Computed properties of Pb4SSe2Te (Cmme)

Pb4SSe2Te was built from Pb4SSe2Te (I-4m2; itself made from PbSe by substitution) by rearranging the Se and Te atoms into a pattern of space group Cmme.

Method
We optimised the atoms and lattice with plane-wave r2SCAN in VASP, keeping the symmetry. We then ran the hybrid HSE06 (VASP) on the result.

Computing times, on virtual CPUs of a shared Intel Xeon server
Method | k-points | One run
r2SCAN (VASP) | 4×4×3 | 6 min on 6 CPUs
HSE06 (VASP) | 2×2×2 | 3.7 min on 16 CPUs
MN12-SX (VASP) | 2×2×2 | 6.9 min on 16 CPUs
One run is the wall time to compute the 16-atom cell from scratch, at fixed geometry with those k-points, plus any analysis of its bands, orbitals and charges, which differs between methods.

A machine-learned potential finds that this structure, once disturbed, distorts and gains at least 7 meV per atom. Spin-orbit coupling is left out of the properties listed below, though the crystal holds Pb and Te. The formation energy's elemental references include the S8 molecule. Optical values are for the mean permittivity over polarisations, from direct transitions, broadened by 0.1 eV or more, and lack excitons, local fields and phonons. They have a k-mesh of their own (6×6×4), which can leave them a few per cent off. For HSE06 they come from the transitions of r2SCAN, all moved by the difference between the direct gaps, which can jump by a few tenths of an eV where that gap changes its k-point or its bands. The onset of absorption is not the band gap. In tests on known crystals, it was typically 23% too low in PBEsol and 8% too low in r2SCAN, but 9% too high with the hybrid HSE06.

Structure
The crystal is orthorhombic (Cmme). Its primitive cell in POSCAR format:
Pb4SSe2Te
1.0
-3.112 3.112 -6.2415
3.112 -3.112 -6.2415
-6.2256 -6.2256 0
S Se Te Pb
2 4 2 8
Direct
0.5 0 0.7529
0 0.5 0.2471
0 0 0
0 0.5 0.7516
0.5 0 0.2484
0.5 0.5 0
0.5 0.5 0.5
0 0 0.5
0.75 0.75 0
0.25 0.25 0.5
0.742 0.242 0.7625
0.242 0.742 0.2375
0.25 0.25 0
0.75 0.75 0.5
0.258 0.758 0.7625
0.758 0.258 0.2375

Properties
Method | Band gap (eV) | Formation energy (eV/atom) | Volume per atom (Å³) | Onset of strong absorption (10 per μm), in eV
r2SCAN | 0.46 | −0.604 | 30.23 | 1.65
HSE06 | 0.63 | n/a | n/a | 1.79

In r2SCAN the gap is direct in this ordered cell; the valence edge is mainly Te p and Pb s; the conduction edge is mainly Pb p. PBEsol in the program GPAW disagrees on the band gap, giving 0.00 eV. The tight-binding model GFN1-xTB disagrees on the volume per atom, giving 26.44 Å³.

Stability
At 0 K, the machine-learned potential PET-MAD-S 1.6 finds it unstable, with imaginary vibration at the zone centre (down to 69i cm⁻¹). In r2SCAN another ordering, of space group Cccm, lies 4 meV/atom lower.